Relaxed structures: TaPI

The P and I atoms of TaPI were arranged in different patterns on the sites that they share. All patterns used one cell of 12 atoms with 8 of these sites, and the atoms and the lattice relaxed.

TaPI (P-6m2), P-6m2 order with 30% unlike pairs, relaxed in r2SCAN+D3(BJ) (VASP):
{"group": "P-6m2", "cell": {"a": 3.555, "c": 12.102}, "sites": [["I", "2h", "1/3", "2/3", 0.1588], ["P", "2g", 0, 0, 0.3801], ["Ta", "1e", "2/3", "1/3", 0], ["Ta", "1f", "2/3", "1/3", 0.5]]}

TaPI (P-6m2), P-6m2 order with 30% unlike pairs, relaxed in PBE+D3(BJ) (VASP):
{"group": "P-6m2", "cell": {"a": 3.511, "c": 11.901}, "sites": [["I", "2i", "2/3", "1/3", 0.1628], ["P", "2g", 0, 0, 0.3751], ["Ta", "1c", "1/3", "2/3", 0], ["Ta", "1d", "1/3", "2/3", 0.5]]}

TaPI (P-6m2), P-6m2 order with 35% unlike pairs, unstable to distortion according to a learned potential, relaxed in PBE+D3(BJ) (VASP):
{"group": "P-6m2", "cell": {"a": 3.578, "c": 23.704}, "sites": [["I", "2g", 0, 0, 0.4197], ["I", "2i", "2/3", "1/3", 0.1699], ["P", "2g", 0, 0, 0.0549], ["P", "2i", "2/3", "1/3", 0.3122], ["Ta", "1c", "1/3", "2/3", 0], ["Ta", "1d", "1/3", "2/3", 0.5], ["Ta", "2h", "1/3", "2/3", 0.2539]]}

TaPI (P3m1), unstable to distortion according to a learned potential, relaxed in PBE+D3(BJ) (VASP):
{"group": "P3m1", "cell": {"a": 3.502, "c": 25.083}, "sites": [["I", "1a", 0, 0, 0.5637], ["I", "1a", 0, 0, 0.9519], ["I", "1b", "1/3", "2/3", 0.3177], ["I", "1b", "1/3", "2/3", 0.8115], ["P", "1a", 0, 0, 0.0897], ["P", "1a", 0, 0, 0.4273], ["P", "1b", "1/3", "2/3", 0.1807], ["P", "1b", "1/3", "2/3", 0.6741], ["Ta", "1c", "2/3", "1/3", 0.033], ["Ta", "1c", "2/3", "1/3", 0.2377], ["Ta", "1c", "2/3", "1/3", 0.483], ["Ta", "1c", "2/3", "1/3", 0.7296]]}

TaPI (P-6m2), P-6m2 order with 5% unlike pairs, unstable to distortion according to a learned potential, relaxed in r2SCAN+D3(BJ) (VASP):
{"group": "P-6m2", "cell": {"a": 3.536, "c": 25.885}, "sites": [["I", "2g", 0, 0, 0.2811], ["I", "2i", "2/3", "1/3", 0.4232], ["P", "2g", 0, 0, 0.1488], ["P", "2i", "2/3", "1/3", 0.0539], ["Ta", "1c", "1/3", "2/3", 0], ["Ta", "1d", "1/3", "2/3", 0.5], ["Ta", "2h", "1/3", "2/3", 0.2022]]}

TaPI (P-6m2), P-6m2 order with 5% unlike pairs, unstable to distortion according to a learned potential, relaxed in PBE+D3(BJ) (VASP):
{"group": "P-6m2", "cell": {"a": 3.469, "c": 25.429}, "sites": [["I", "2g", 0, 0, 0.282], ["I", "2i", "2/3", "1/3", 0.4208], ["P", "2g", 0, 0, 0.1446], ["P", "2i", "2/3", "1/3", 0.0582], ["Ta", "1c", "1/3", "2/3", 0], ["Ta", "1d", "1/3", "2/3", 0.5], ["Ta", "2h", "1/3", "2/3", 0.2017]]}
